Relaxed structures: ZnGeP2

Superlattices of ZnGeP2 and ZnGeAs2 were built with (001) interfaces. Each has n planes of P and then n of As, and n was varied. Each stands free: its atoms and lattice relaxed, so the two kinds of layer share one in-plane lattice. The two pure crystals are given unstrained, in the same structure.

ZnGeAsP (I212121), 1 + 1 superlattice, relaxed in r2SCAN:
{"group": "I2_12_12_1", "cell": {"a": 5.535, "b": 5.574, "c": 10.975}, "sites": [["As", "4a", 0.2467, 0, 0.75], ["Ge", "4c", 0, 0.25, 0.1223], ["P", "4b", 0.25, 0.492, 0], ["Zn", "4c", 0, 0.25, 0.6167]]}

ZnGeAsP (I212121), 1 + 1 superlattice, relaxed in PBE:
{"group": "I2_12_12_1", "cell": {"a": 5.593, "b": 5.64, "c": 11.116}, "sites": [["As", "4a", 0.2449, 0, 0.75], ["Ge", "4c", 0, 0.25, 0.1224], ["P", "4b", 0.25, 0.4923, 0], ["Zn", "4c", 0, 0.25, 0.6158]]}

ZnGeAsP (P-4), 2 + 2 superlattice, relaxed in r2SCAN:
{"group": "P-4", "cell": {"a": 5.557, "c": 10.97}, "sites": [["As", "4h", 0.2476, 0.2525, 0.6298], ["Ge", "1b", 0, 0, 0.5], ["Ge", "1c", 0.5, 0.5, 0], ["Ge", "2g", 0, 0.5, 0.2431], ["P", "4h", 0.2481, 0.2575, 0.1202], ["Zn", "1a", 0, 0, 0], ["Zn", "1d", 0.5, 0.5, 0.5], ["Zn", "2g", 0, 0.5, 0.7641]]}

ZnGeAsP (P-4), 2 + 2 superlattice, relaxed in PBE:
{"group": "P-4", "cell": {"a": 5.619, "c": 11.11}, "sites": [["As", "4h", 0.2472, 0.2541, 0.6302], ["Ge", "1b", 0, 0, 0.5], ["Ge", "1c", 0.5, 0.5, 0], ["Ge", "2g", 0, 0.5, 0.2429], ["P", "4h", 0.2478, 0.2571, 0.1198], ["Zn", "1a", 0, 0, 0], ["Zn", "1d", 0.5, 0.5, 0.5], ["Zn", "2g", 0, 0.5, 0.7654]]}
